Relaxed structures: Ti2V2C3

Biaxial strain was applied to Ti2V2C3 in the (0001) plane. Positive strain is tensile. Indices refer to the conventional cell of the ordered crystal (R3m). The atoms and the rest of the lattice relaxed, so that the only stress is the imposed one.

Ti2V2C3 (R3m), -2% biaxial strain in the (0001) plane, relaxed in r2SCAN (VASP):
{"group": "R3m", "cell": {"a": 2.95, "c": 28.807}, "sites": [["C", "3a", 0, 0, 0.0067], ["C", "3a", 0, 0, 0.4981], ["C", "3a", 0, 0, 0.914], ["Ti", "3a", 0, 0, 0.6239], ["Ti", "3a", 0, 0, 0.7912], ["V", "3a", 0, 0, 0.2072], ["V", "3a", 0, 0, 0.3739]]}

Ti2V2C3 (R3m), -2% biaxial strain in the (0001) plane, relaxed in PBEsol (Quantum ESPRESSO):
{"group": "R3m", "cell": {"a": 2.926, "c": 28.543}, "sites": [["C", "3a", 0, 0, 0.0062], ["C", "3a", 0, 0, 0.4982], ["C", "3a", 0, 0, 0.9141], ["Ti", "3a", 0, 0, 0.6241], ["Ti", "3a", 0, 0, 0.7912], ["V", "3a", 0, 0, 0.2072], ["V", "3a", 0, 0, 0.374]]}

Ti2V2C3 (R3m), -1% biaxial strain in the (0001) plane, relaxed in r2SCAN (VASP):
{"group": "R3m", "cell": {"a": 2.98, "c": 28.644}, "sites": [["C", "3a", 0, 0, 0.0067], ["C", "3a", 0, 0, 0.4981], ["C", "3a", 0, 0, 0.914], ["Ti", "3a", 0, 0, 0.6237], ["Ti", "3a", 0, 0, 0.7916], ["V", "3a", 0, 0, 0.2073], ["V", "3a", 0, 0, 0.3736]]}

Ti2V2C3 (R3m), -1% biaxial strain in the (0001) plane, relaxed in PBEsol (Quantum ESPRESSO):
{"group": "R3m", "cell": {"a": 2.956, "c": 28.364}, "sites": [["C", "3a", 0, 0, 0.0063], ["C", "3a", 0, 0, 0.4982], ["C", "3a", 0, 0, 0.9142], ["Ti", "3a", 0, 0, 0.6239], ["Ti", "3a", 0, 0, 0.7916], ["V", "3a", 0, 0, 0.2073], ["V", "3a", 0, 0, 0.3736]]}

Ti2V2C3 (R3m), +1% biaxial strain in the (0001) plane, relaxed in r2SCAN (VASP):
{"group": "R3m", "cell": {"a": 3.04, "c": 28.318}, "sites": [["C", "3a", 0, 0, 0.0859], ["C", "3a", 0, 0, 0.502], ["C", "3a", 0, 0, 0.9932], ["Ti", "3a", 0, 0, 0.2075], ["Ti", "3a", 0, 0, 0.3767], ["V", "3a", 0, 0, 0.6273], ["V", "3a", 0, 0, 0.7925]]}

Ti2V2C3 (R3m), +1% biaxial strain in the (0001) plane, relaxed in PBEsol (Quantum ESPRESSO):
{"group": "R3m", "cell": {"a": 3.016, "c": 28.001}, "sites": [["C", "3a", 0, 0, 0.0063], ["C", "3a", 0, 0, 0.4981], ["C", "3a", 0, 0, 0.9142], ["Ti", "3a", 0, 0, 0.6236], ["Ti", "3a", 0, 0, 0.7924], ["V", "3a", 0, 0, 0.2076], ["V", "3a", 0, 0, 0.3729]]}

Ti2V2C3 (R3m), +2% biaxial strain in the (0001) plane, relaxed in r2SCAN (VASP):
{"group": "R3m", "cell": {"a": 3.07, "c": 28.158}, "sites": [["C", "3a", 0, 0, 0.0069], ["C", "3a", 0, 0, 0.498], ["C", "3a", 0, 0, 0.9141], ["Ti", "3a", 0, 0, 0.6231], ["Ti", "3a", 0, 0, 0.7929], ["V", "3a", 0, 0, 0.2077], ["V", "3a", 0, 0, 0.3724]]}

Ti2V2C3 (R3m), +2% biaxial strain in the (0001) plane, relaxed in PBEsol (Quantum ESPRESSO):
{"group": "R3m", "cell": {"a": 3.045, "c": 27.827}, "sites": [["C", "3a", 0, 0, 0.0857], ["C", "3a", 0, 0, 0.502], ["C", "3a", 0, 0, 0.9937], ["Ti", "3a", 0, 0, 0.2072], ["Ti", "3a", 0, 0, 0.3766], ["V", "3a", 0, 0, 0.6275], ["V", "3a", 0, 0, 0.7923]]}

Ti2V2C3 (R3m), +2% biaxial strain in the (0001) plane, other dimensions held, relaxed in r2SCAN (VASP):
{"group": "R3m", "cell": {"a": 3.07, "c": 28.482}, "sites": [["C", "3a", 0, 0, 0.0068], ["C", "3a", 0, 0, 0.4982], ["C", "3a", 0, 0, 0.9141], ["Ti", "3a", 0, 0, 0.6229], ["Ti", "3a", 0, 0, 0.7932], ["V", "3a", 0, 0, 0.2077], ["V", "3a", 0, 0, 0.372]]}

Ti2V2C3 (R3m), +2% biaxial strain in the (0001) plane, other dimensions held, relaxed in PBEsol (Quantum ESPRESSO):
{"group": "R3m", "cell": {"a": 3.045, "c": 28.181}, "sites": [["C", "3a", 0, 0, 0.0857], ["C", "3a", 0, 0, 0.5017], ["C", "3a", 0, 0, 0.9939], ["Ti", "3a", 0, 0, 0.2068], ["Ti", "3a", 0, 0, 0.3767], ["V", "3a", 0, 0, 0.6279], ["V", "3a", 0, 0, 0.7922]]}
